Relaxed structures: CoSi2

One point defect at a time was put into strained CoSi2: Si vacancy; Co interstitial; C interstitial. The perfect cell has 24 atoms. Its lattice was held, and the atoms relaxed.

CoSi2 (I4/mmm), under -1.2% of biaxial strain in the (001) plane, relaxed in PBE (VASP):
{"group": "I4/mmm", "cell": {"a": 3.743, "c": 5.447}, "sites": [["Co", "2a", 0, 0, 0], ["Si", "4d", 0, 0.5, 0.25]]}

A neutral Si vacancy in CoSi2 (I4/mmm), under -1.2% of biaxial strain in the (001) plane, 24-atom cell, relaxed in PBE (VASP):
{"group": "I-4m2", "cell": {"a": 7.487, "c": 10.894}, "sites": [["Co", "8i", 0, 0.2479, 0.3737], ["Co", "8i", 0, 0.2538, 0.8757], ["Si", "2a", 0, 0, 0], ["Si", "2b", 0, 0, 0.5], ["Si", "2c", 0, 0.5, 0.25], ["Si", "4e", 0, 0, 0.2481], ["Si", "4f", 0, 0.5, 0.0043], ["Si", "8g", 0.2483, 0.2483, 0.5], ["Si", "8h", 0.2498, 0.2502, 0.75]]}

A neutral Co interstitial in CoSi2 (I4/mmm), under -1.2% of biaxial strain in the (001) plane, 24-atom cell, relaxed in PBE (VASP):
{"group": "I4/mmm", "cell": {"a": 7.487, "c": 10.894}, "sites": [["Co", "2a", 0, 0, 0], ["Co", "4d", 0, 0.5, 0.25], ["Co", "4e", 0, 0, 0.2441], ["Co", "8h", 0.2467, 0.2467, 0], ["Si", "16n", 0, 0.2486, 0.375], ["Si", "16n", 0, 0.2607, 0.1297]]}

A neutral C interstitial in CoSi2 (I4/mmm), under -1.2% of biaxial strain in the (001) plane, 24-atom cell, relaxed in PBE (VASP):
{"group": "Fmm2", "cell": {"a": 10.588, "b": 10.894, "c": 10.588}, "sites": [["C", "4a", 0, 0, 0.4475], ["Co", "4a", 0, 0, 0.0004], ["Co", "4a", 0, 0, 0.6405], ["Co", "8b", 0.25, 0.25, 0.4889], ["Co", "8c", 0, 0.2476, 0.747], ["Co", "8d", 0.2445, 0, 0.7447], ["Si", "16e", 0.1228, 0.1229, 0.8739], ["Si", "16e", 0.1232, 0.1229, 0.1211], ["Si", "16e", 0.125, 0.1232, 0.3664], ["Si", "16e", 0.1422, 0.1447, 0.6262]]}
